Relaxed structures: NiSiSe

Films of NiSiSe were cut with (010) or (100) faces. Each has the bulk's composition, and bare surfaces. The in-plane lattice was held at the bulk's, and all atoms relaxed.

NiSiSe (Pca21), relaxed in PBEsol:
{"group": "Pca2_1", "cell": {"a": 5.634, "b": 5.688, "c": 5.598}, "sites": [["Ni", "4a", 0.0087, 0.2433, 0], ["Se", "4a", 0.1213, 0.6347, 0.1167], ["Si", "4a", 0.1233, 0.118, 0.3756]]}

NiSiSe (Pca21), relaxed in r2SCAN+rVV10:
{"group": "Pca2_1", "cell": {"a": 5.664, "b": 5.734, "c": 5.628}, "sites": [["Ni", "4a", 0.0099, 0.2412, 0.9995], ["Se", "4a", 0.1203, 0.6354, 0.1151], ["Si", "4a", 0.1202, 0.1194, 0.3777]]}

The (010) surface of NiSiSe (Pca21), 11.4 Å film, relaxed in r2SCAN:
24
Lattice="5.645 0 0 0 5.6804 0 0 0 22.8426" pbc="T T F"
Se 1.996 3.502 6.4
Se 4.819 5.019 6.4
Ni 5.588 2.842 7.264
Ni 2.765 5.679 7.264
Si 0.589 0.658 7.798
Si 3.411 2.183 7.798
Si 0.831 3.538 9.241
Si 3.654 4.982 9.241
Ni 2.915 2.887 9.929
Ni 0.093 5.633 9.929
Se 2.28 0.674 10.617
Se 5.102 2.167 10.617
Se 2.28 3.514 12.225
Se 5.102 5.007 12.225
Ni 2.915 0.047 12.913
Ni 0.093 2.793 12.913
Si 0.831 0.698 13.602
Si 3.654 2.142 13.602
Si 0.589 3.498 15.044
Si 3.411 5.023 15.044
Ni 5.588 0.001 15.579
Ni 2.765 2.839 15.579
Se 1.996 0.661 16.442
Se 4.819 2.179 16.442

The (010) surface of NiSiSe (Pca21), 11.4 Å film, relaxed in PBEsol:
24
Lattice="5.5981 0 0 0 5.634 0 0 0 22.8426" pbc="T T F"
Se 1.858 3.531 6.55
Se 4.657 4.92 6.55
Ni 5.439 2.828 7.357
Ni 2.64 5.623 7.357
Si 0.521 0.705 7.859
Si 3.32 2.112 7.859
Si 0.948 3.559 9.24
Si 3.747 4.892 9.24
Ni 2.97 2.851 9.979
Ni 0.171 5.6 9.979
Se 2.346 0.66 10.622
Se 5.145 2.157 10.622
Se 2.346 3.477 12.221
Se 5.145 4.974 12.221
Ni 2.97 0.034 12.864
Ni 0.171 2.783 12.864
Si 0.948 0.742 13.602
Si 3.747 2.075 13.602
Si 0.521 3.522 14.984
Si 3.32 4.929 14.984
Ni 5.439 0.011 15.486
Ni 2.64 2.806 15.486
Se 1.858 0.714 16.293
Se 4.657 2.103 16.293

The (010) surface of NiSiSe (Pca21), 11.4 Å film, relaxed in r2SCAN+rVV10:
24
Lattice="5.6287 0 0 0 5.664 0 0 0 22.8426" pbc="T T F"
Se 1.994 3.489 6.407
Se 4.808 5.007 6.407
Ni 5.573 2.834 7.272
Ni 2.758 5.662 7.272
Si 0.59 0.657 7.812
Si 3.404 2.175 7.812
Si 0.827 3.53 9.246
Si 3.642 4.966 9.246
Ni 2.905 2.878 9.938
Ni 0.091 5.618 9.938
Se 2.27 0.673 10.624
Se 5.084 2.159 10.624
Se 2.27 3.505 12.219
Se 5.084 4.991 12.219
Ni 2.905 0.046 12.904
Ni 0.091 2.786 12.904
Si 0.827 0.698 13.597
Si 3.642 2.134 13.597
Si 0.59 3.489 15.031
Si 3.404 5.007 15.031
Ni 5.573 0.002 15.571
Ni 2.758 2.83 15.571
Se 1.994 0.657 16.436
Se 4.808 2.175 16.436

The (100) surface of NiSiSe (Pca21), 8.5 Å film, relaxed in r2SCAN:
18
Lattice="5.7553 0 0 0 5.645 0 0 0 20.0238" pbc="T T F"
Se 3.524 2.073 6.448
Si 0.444 0.852 7.139
Ni 1.401 2.755 7.321
Ni 4.233 0.005 7.383
Se 2.075 4.903 7.451
Si 4.995 3.429 7.774
Si 5.08 0.797 9.457
Se 2.174 2.197 9.459
Ni 1.39 0.056 10.002
Ni 4.365 2.879 10.022
Si 0.676 3.619 10.567
Se 3.581 5.02 10.565
Si 0.76 0.606 12.25
Se 3.681 2.08 12.573
Ni 1.523 2.827 12.64
Ni 4.354 5.577 12.703
Si 5.312 3.674 12.885
Se 2.232 4.895 13.576

The (100) surface of NiSiSe (Pca21), 8.5 Å film, relaxed in PBEsol:
18
Lattice="5.6878 0 0 0 5.5981 0 0 0 20.0238" pbc="T T F"
Se 3.465 2.044 6.476
Si 0.405 0.866 7.143
Ni 1.381 2.747 7.329
Ni 4.152 5.595 7.415
Se 2.029 4.867 7.576
Si 4.924 3.41 7.842
Se 2.156 2.162 9.434
Si 5.017 0.792 9.459
Ni 1.392 0.038 9.946
Ni 4.296 2.837 10.077
Si 0.671 3.591 10.565
Se 3.531 4.961 10.59
Si 0.764 0.611 12.182
Se 3.659 2.068 12.448
Ni 1.536 2.796 12.608
Ni 4.307 5.546 12.695
Si 5.283 3.665 12.881
Se 2.222 4.843 13.548

The (100) surface of NiSiSe (Pca21), 8.5 Å film, relaxed in r2SCAN+rVV10:
18
Lattice="5.7336 0 0 0 5.6287 0 0 0 20.0238" pbc="T T F"
Se 3.503 2.07 6.448
Si 0.433 0.856 7.131
Ni 1.392 2.751 7.325
Ni 4.208 0.005 7.389
Se 2.059 4.894 7.492
Si 4.969 3.419 7.789
Si 5.06 0.789 9.454
Se 2.166 2.185 9.454
Ni 1.39 0.047 9.991
Ni 4.343 2.862 10.033
Si 0.674 3.604 10.57
Se 3.568 5 10.57
Si 0.764 0.605 12.235
Se 3.675 2.079 12.532
Ni 1.525 2.819 12.635
Ni 4.342 5.566 12.699
Si 5.301 3.67 12.893
Se 2.23 4.884 13.575
